Relaxed structures: NiIrGe

Films of NiIrGe with (001) faces were cut to different thicknesses. Each has the bulk's composition, and bare surfaces. Indices refer to the conventional cell of the ordered crystal (P4/nmm). The in-plane lattice was held at the bulk's, and all atoms relaxed.

The (001) surface of NiIrGe (P4/nmm), 6.1 Å film, relaxed in PBEsol (GPAW):
6
Lattice="3.5854 0 0 0 3.5854 0 0 0 17.2276" pbc="T T F"
Ge 0 1.793 6.747
Ir 1.793 0 6.778
Ni 0 0 8.614
Ni 1.793 1.793 8.614
Ir 0 1.793 10.45
Ge 1.793 0 10.48

The (001) surface of NiIrGe (P4/nmm), 12.2 Å film, relaxed in PBEsol (GPAW):
12
Lattice="3.5854 0 0 0 3.5854 0 0 0 23.3187" pbc="T T F"
Ir 1.793 0 6.739
Ge 0 1.793 6.818
Ni 0 0 8.628
Ni 1.793 1.793 8.628
Ge 1.793 0 10.195
Ir 0 1.793 10.716
Ir 1.793 0 12.602
Ge 0 1.793 13.124
Ni 0 0 14.691
Ni 1.793 1.793 14.691
Ge 1.793 0 16.501
Ir 0 1.793 16.58

The (001) surface of NiIrGe (P4/nmm), 18.3 Å film, relaxed in PBEsol (GPAW):
18
Lattice="3.5854 0 0 0 3.5854 0 0 0 29.4098" pbc="T T F"
Ir 1.793 0 6.738
Ge 0 1.793 6.808
Ni 0 0 8.624
Ni 1.793 1.793 8.624
Ge 1.793 0 10.19
Ir 0 1.793 10.71
Ir 1.793 0 12.583
Ge 0 1.793 13.136
Ni 0 0 14.705
Ni 1.793 1.793 14.705
Ge 1.793 0 16.274
Ir 0 1.793 16.827
Ir 1.793 0 18.7
Ge 0 1.793 19.219
Ni 0 0 20.786
Ni 1.793 1.793 20.786
Ge 1.793 0 22.601
Ir 0 1.793 22.672
